CrSb3Se8 (R-3m)

CrSb3Se8 was built from CrSb3S8 (R-3m) by replacing S by Se.

r2SCAN+rVV10: meta-GGA DFT (VASP), gave the structure
HSE06: hybrid DFT (VASP), at the r2SCAN+rVV10 geometry
rev-vdW-DF2: plane-wave DFT (VASP), relaxed for itself

Computing times, on virtual CPUs of a shared Intel Xeon server
Method | k-points | One run
r2SCAN+rVV10 (VASP) | 5×5×5 | not given
rev-vdW-DF2 (VASP) | 5×5×5 | not given
mBEEF (VASP) | 5×5×5 | not given
revTPSS (VASP) | 5×5×5 | not given
HSE06 (VASP) | 3×3×3 | not given
PBEsol+DMFT (w2dynamics) | 6×6×6 | 15 min on 8 CPUs
One run is the wall time to compute the 12-atom cell from scratch, at fixed geometry with those k-points, plus any analysis of its bands, orbitals and charges, which differs between methods. DMFT's k-points and times are for primitive cells, which can have fewer atoms, and one run covers its bands and all the iterations of its loop.

r2SCAN+rVV10 tends to overstate a metal's moments. The density of states is a broadened average over interpolated bands, and can be 20% or more from the value at the Fermi level itself. The spins were started parallel, and another order may lie lower. The k-mesh alone can make changes of about 3% in the density of states, so its trend here is hardly resolved.

The crystal is trigonal (R-3m). Its primitive cell in extended XYZ format, in Å:
12
Lattice="3.7836 2.1844 6.153 -3.7836 2.1844 6.153 0 -4.3689 6.153" pbc="T T T"
Se 0 0 4.48
Se 0 0 13.979
Se -2.021 1.167 7.675
Se 2.021 -1.167 10.784
Se 0 -2.334 7.675
Se 0 2.334 10.784
Se 2.021 1.167 7.675
Se -2.021 -1.167 10.784
Cr 0 0 0
Sb 0 2.184 6.153
Sb -1.892 -1.092 6.153
Sb 1.892 -1.092 6.153

Formation energy (eV/atom): r2SCAN+rVV10 gives −0.344, rev-vdW-DF2 gives −0.248
Spin moment per atom (μB): r2SCAN+rVV10 gives 0.18, HSE06 gives 0.23, rev-vdW-DF2 gives 0.16
Volume per atom (Å³): r2SCAN+rVV10 gives 25.43, rev-vdW-DF2 gives 25.40
Density of states within 0.4 eV of E_F (states/eV per atom): r2SCAN+rVV10 gives 0.29, rev-vdW-DF2 gives 0.36

It has no band gap in r2SCAN+rVV10, and the states at the Fermi level are mainly Se p and Sb s. Dynamical mean-field theory (PBEsol+DMFT in w2dynamics; U = 4.5 eV and J = 0.7 eV on Cr d; a static U of 2 eV on Sb p and 3 eV on Se p) describes the paramagnet at 600 K. Such results depend on U and J, and some true Mott insulators stay metals. The paramagnet is a metal whose carriers scatter off the localised d electrons of Cr, so no mass enhancement is given. It has unscreened d moments of up to 2.8 μB.